Computed properties of Y5PtAu4 (P4/mmm)

The starting structure is a calculated one from the Alexandria database (agm006111463).

Method
r2SCAN: meta-GGA DFT (our DFT code), gave the structure
HSE06: hybrid DFT (our DFT code), at the r2SCAN geometry
PBEsol: plane-wave DFT (our DFT code), relaxed for itself
MACE-MPA-0: machine-learned potential, relaxed for itself

Computing times, on virtual CPUs of a shared AMD EPYC server
Method | k-points | One run
r2SCAN (our DFT code) | 9×9×2 | 58 s on 1 CPU
r2SCAN (GPAW) | 9×9×2 | not given
PBEsol (our DFT code) | 9×9×2 | 37 s on 1 CPU
MS-PBEl (VASP) | 9×9×2 | not given
HSE06 (our DFT code) | 9×9×2 | 52 s on 8 CPUs
MACE-MPA-0 | n/a | under 1 s on 1 CPU
One run is the wall time to compute the 10-atom cell from scratch, at fixed geometry with those k-points, plus any analysis of its bands, orbitals and charges, which differs between methods.

HSE06 tends to make a metal's bands too wide and its moments too large, so a GGA is often nearer to measurement. The density of states is a broadened average over interpolated bands, and can be 20% or more from the value at the Fermi level itself.

Properties
Property | r2SCAN | HSE06 | PBEsol | MACE-MPA-0
Formation energy (eV/atom) | −1.006 | n/a | −0.925 | −0.933
Volume per atom (Å³) | 22.65 | n/a | 22.01 | 23.10
Bulk modulus (GPa) | n/a | n/a | 101 | 87
Density of states at E_F (states/eV per atom) | 0.56 | 0.48 | 0.63 | n/a
Highest phonon at Γ (cm⁻¹) | n/a | n/a | 187 | 154

It has no band gap in r2SCAN. It has none in HSE06 either.

Stability
At 0 K, PBEsol finds no imaginary vibration at the zone centre.

Structure
The crystal is tetragonal (P4/mmm). Its primitive cell in POSCAR format:
Y5PtAu4
1.0
3.5812 0 0
0 3.5812 0
0 0 17.6632
Y Pt Au
5 1 4
Direct
0 0 0
0 0 0.2022
0 0 0.7978
0 0 0.4049
0 0 0.5951
0.5 0.5 0.5
0.5 0.5 0.1002
0.5 0.5 0.8998
0.5 0.5 0.3025
0.5 0.5 0.6975